Trigonal BaLa2Pt from first principles

This crystal was modelled from BaLa2Co (R-3m) by replacing Co by Pt.

The geometry is from PBEsol (our DFT code, 420 eV cutoff) under symmetry constraints. Values from the hybrid HSE06 (our DFT code), the machine-learned potential PET-OMat-S and r2SCAN (our DFT code) follow a separate relaxation.

Computing times, on virtual CPUs of a shared AMD EPYC server
Method | k-points | One run
PBEsol (our DFT code) | 11×11×11 | 59 s on 1 CPU
r2SCAN (our DFT code) | 11×11×11 | 51 s on 1 CPU
TM (VASP) | 11×11×11 | not given
HSE06 (our DFT code) | 9×9×9 | 33 s on 12 CPUs
PET-OMat-S | n/a | under 1 s on 1 CPU
One run is the wall time to compute the 4-atom cell from scratch, at fixed geometry with those k-points, plus any analysis of its bands, orbitals and charges, which differs between methods.

The Fermi velocity is from interpolated bands, which at times puts it 10 to 20% too low. HSE06 tends to make a metal's bands too wide and its moments too large, so a GGA is often nearer to measurement. The density of states is a broadened average over interpolated bands, and can be 20% or more from the value at the Fermi level itself.

Property | PBEsol | HSE06 | PET-OMat-S | r2SCAN
Formation energy (eV/atom) | −0.489 | −0.605 | −0.557 | −0.592
Volume per atom (Å³) | 38.65 | 42.99 | 41.97 | 41.92
Bulk modulus (GPa) | 20 | 16 | 16 | n/a
Density of states at E_F (states/eV per atom) | 1.28 | 1.23 | n/a | 1.43
Shear modulus (GPa) | 8 | 6 | 6 | n/a
Debye temperature from elasticity (K) | 107 | 94 | 96 | n/a
Highest phonon at Γ (cm⁻¹) | 123 | 118 | 117 | n/a
Mean Fermi velocity (10⁵ m/s) | 2.2 | 2.0 | n/a | 2.0

It has no band gap in PBEsol. It has none in HSE06 either.

At 0 K, PBEsol finds no imaginary vibration at the zone centre.

{"space_group": "R-3m (No. 166, hexagonal axes)", "abc_angstrom": [4.226, 4.226, 29.982], "angles": [90, 90, 120], "sites": [["Pt", "3b", 0, 0, 0.5], ["Ba", "3a", 0, 0, 0], ["La", "6c", 0, 0, 0.2186]]}